Relaxed structures: TiSe2

Biaxial strain was applied to a sheet of TiSe2 in its plane. Positive strain is tensile. Only the atoms relaxed in the strained cells.

A sheet of TiSe2, relaxed in vdW-DF-cx (SIESTA):
3
Lattice="3.5375 0 0 -1.7688 3.0636 0 0 0 16.1081" pbc="T T F"
Se 1.769 1.021 6.499
Ti 0 0 8.054
Se 0 2.042 9.609

A sheet of TiSe2, -3% biaxial strain in its plane, relaxed in PBEsol (Quantum ESPRESSO):
3
Lattice="3.3565 0 0 -1.6782 2.9068 0 0 0 16.1081" pbc="T T F"
Se 1.678 0.969 6.454
Ti 0 0 8.054
Se 0 1.938 9.654

A sheet of TiSe2, -3% biaxial strain in its plane, relaxed in r2SCAN (GPAW):
3
Lattice="3.4485 0 0 -1.7243 2.9865 0 0 0 16.1081" pbc="T T F"
Se 1.724 0.996 6.487
Ti 0 0 8.054
Se 0 1.991 9.621

A sheet of TiSe2, -3% biaxial strain in its plane, relaxed in vdW-DF-cx (SIESTA):
3
Lattice="3.4314 0 0 -1.7157 2.9716 0 0 0 16.1081" pbc="T T F"
Se 1.716 0.991 6.451
Ti 0 0 8.054
Se 0 1.981 9.657

A sheet of TiSe2, -1.5% biaxial strain in its plane, relaxed in PBEsol (Quantum ESPRESSO):
3
Lattice="3.4084 0 0 -1.7042 2.9517 0 0 0 16.1081" pbc="T T F"
Se 1.704 0.984 6.476
Ti 0 0 8.054
Se 0 1.968 9.632

A sheet of TiSe2, -1.5% biaxial strain in its plane, relaxed in r2SCAN (GPAW):
3
Lattice="3.5018 0 0 -1.7509 3.0327 0 0 0 16.1081" pbc="T T F"
Se 1.751 1.011 6.51
Ti 0 0 8.054
Se 0 2.022 9.598

A sheet of TiSe2, -1.5% biaxial strain in its plane, relaxed in vdW-DF-cx (SIESTA):
3
Lattice="3.4844 0 0 -1.7422 3.0176 0 0 0 16.1081" pbc="T T F"
Se 1.742 1.006 6.475
Ti 0 0 8.054
Se 0 2.012 9.633

A sheet of TiSe2, +1.5% biaxial strain in its plane, relaxed in PBEsol (Quantum ESPRESSO):
3
Lattice="3.5122 0 0 -1.7561 3.0416 0 0 0 16.1081" pbc="T T F"
Se 1.756 1.014 6.523
Ti 0 0 8.054
Se 0 2.028 9.585

A sheet of TiSe2, +1.5% biaxial strain in its plane, relaxed in r2SCAN (GPAW):
3
Lattice="3.6085 0 0 -1.8043 3.1251 0 0 0 16.1081" pbc="T T F"
Se 1.804 1.042 6.553
Ti 0 0 8.054
Se 0 2.083 9.555

A sheet of TiSe2, +1.5% biaxial strain in its plane, relaxed in vdW-DF-cx (SIESTA):
3
Lattice="3.5905 0 0 -1.7953 3.1095 0 0 0 16.1081" pbc="T T F"
Se 1.795 1.036 6.519
Ti 0 0 8.054
Se 0 2.073 9.589

A sheet of TiSe2, +3% biaxial strain in its plane, relaxed in PBEsol (Quantum ESPRESSO):
3
Lattice="3.5641 0 0 -1.782 3.0866 0 0 0 16.1081" pbc="T T F"
Se 1.782 1.029 6.547
Ti 0 0 8.054
Se 0 2.058 9.561

A sheet of TiSe2, +3% biaxial strain in its plane, relaxed in LDA (VASP):
3
Lattice="3.5314 0 0 -1.7657 3.0583 0 0 0 16.1081" pbc="T T F"
Se 1.766 1.019 6.553
Ti 0 0 8.054
Se 0 2.039 9.555

A sheet of TiSe2, +3% biaxial strain in its plane, relaxed in r2SCAN (GPAW):
3
Lattice="3.6618 0 0 -1.8309 3.1712 0 0 0 16.1081" pbc="T T F"
Se 1.831 1.057 6.576
Ti 0 0 8.054
Se 0 2.114 9.532

A sheet of TiSe2, +3% biaxial strain in its plane, relaxed in vdW-DF-cx (SIESTA):
3
Lattice="3.6436 0 0 -1.8218 3.1555 0 0 0 16.1081" pbc="T T F"
Se 1.822 1.052 6.542
Ti 0 0 8.054
Se 0 2.104 9.566
